Relaxed structures: NaCuH2S2

Biaxial strain was applied to NaCuH2S2 in the (010) plane. Positive strain is tensile. Indices refer to the conventional cell of the ordered crystal (Pccm). The atoms and the rest of the lattice relaxed, so that the only stress is the imposed one.

NaCuH2S2 (Pccm), unstable to distortion according to a learned potential, relaxed in r2SCAN (VASP):
{"group": "Pccm", "cell": {"a": 4.683, "b": 6.547, "c": 6.379}, "sites": [["Cu", "2h", 0.5, 0.5, 0.25], ["H", "4q", 0.0027, 0.3532, 0], ["Na", "2e", 0, 0, 0.25], ["S", "4q", 0.2708, 0.2866, 0.5]]}

NaCuH2S2 (Pccm), -1% biaxial strain in the (010) plane, relaxed in r2SCAN (VASP):
{"group": "Pccm", "cell": {"a": 4.639, "b": 6.612, "c": 6.314}, "sites": [["Cu", "2h", 0.5, 0.5, 0.25], ["H", "4q", 0.0075, 0.3528, 0], ["Na", "2e", 0, 0, 0.25], ["S", "4q", 0.2687, 0.287, 0.5]]}

NaCuH2S2 (Pccm), -1% biaxial strain in the (010) plane, relaxed in PBE (VASP):
{"group": "Pccm", "cell": {"a": 4.82, "b": 6.593, "c": 6.4}, "sites": [["Cu", "2h", 0.5, 0.5, 0.25], ["H", "4q", 0.0077, 0.3592, 0.5], ["Na", "2e", 0, 0, 0.25], ["S", "4q", 0.2724, 0.2875, 0.5]]}

NaCuH2S2 (Pccm), -0.5% biaxial strain in the (010) plane, relaxed in r2SCAN (VASP):
{"group": "Pccm", "cell": {"a": 4.662, "b": 6.581, "c": 6.346}, "sites": [["Cu", "2h", 0.5, 0.5, 0.25], ["H", "4q", 0.005, 0.353, 0], ["Na", "2e", 0, 0, 0.25], ["S", "4q", 0.2697, 0.2868, 0.5]]}

NaCuH2S2 (Pccm), -0.5% biaxial strain in the (010) plane, relaxed in PBE (VASP):
{"group": "Pccm", "cell": {"a": 4.844, "b": 6.56, "c": 6.432}, "sites": [["Cu", "2h", 0.5, 0.5, 0.25], ["H", "4q", 0.0103, 0.3596, 0.5], ["Na", "2e", 0, 0, 0.25], ["S", "4q", 0.2735, 0.2872, 0.5]]}

NaCuH2S2 (Pccm), +0.5% biaxial strain in the (010) plane, relaxed in r2SCAN (VASP):
{"group": "Pccm", "cell": {"a": 4.709, "b": 6.512, "c": 6.41}, "sites": [["Cu", "2h", 0.5, 0.5, 0.25], ["H", "4q", 0.0001, 0.3535, 0.5], ["Na", "2e", 0, 0, 0.25], ["S", "4q", 0.2719, 0.2863, 0.5]]}

NaCuH2S2 (Pccm), +0.5% biaxial strain in the (010) plane, relaxed in PBE (VASP):
{"group": "Pccm", "cell": {"a": 4.893, "b": 6.495, "c": 6.497}, "sites": [["Cu", "2f", 0.5, 0, 0.25], ["H", "4q", 0.0156, 0.1395, 0], ["Na", "2g", 0, 0.5, 0.25], ["S", "4q", 0.2758, 0.2132, 0]]}

NaCuH2S2 (Pccm), +1% biaxial strain in the (010) plane, relaxed in r2SCAN (VASP):
{"group": "Pccm", "cell": {"a": 4.733, "b": 6.48, "c": 6.442}, "sites": [["Cu", "2h", 0.5, 0.5, 0.25], ["H", "4q", 0.0025, 0.3536, 0.5], ["Na", "2e", 0, 0, 0.25], ["S", "4q", 0.2729, 0.2861, 0.5]]}

NaCuH2S2 (Pccm), +1% biaxial strain in the (010) plane, relaxed in PBE (VASP):
{"group": "Pccm", "cell": {"a": 4.917, "b": 6.463, "c": 6.529}, "sites": [["Cu", "2f", 0.5, 0, 0.25], ["H", "4q", 0.0183, 0.139, 0], ["Na", "2g", 0, 0.5, 0.25], ["S", "4q", 0.2769, 0.2134, 0]]}

NaCuH2S2 (Pccm), +1% biaxial strain in the (010) plane, other dimensions held, relaxed in r2SCAN (VASP):
{"group": "Pccm", "cell": {"a": 4.733, "b": 6.545, "c": 6.442}, "sites": [["Cu", "2h", 0.5, 0.5, 0.25], ["H", "4q", 0.0023, 0.3544, 0.5], ["Na", "2e", 0, 0, 0.25], ["S", "4q", 0.2725, 0.287, 0.5]]}

NaCuH2S2 (Pccm), +1% biaxial strain in the (010) plane, other dimensions held, relaxed in PBE (VASP):
{"group": "Pccm", "cell": {"a": 4.917, "b": 6.528, "c": 6.529}, "sites": [["Cu", "2f", 0.5, 0, 0.25], ["H", "4q", 0.018, 0.1385, 0], ["Na", "2g", 0, 0.5, 0.25], ["S", "4q", 0.2765, 0.2124, 0]]}
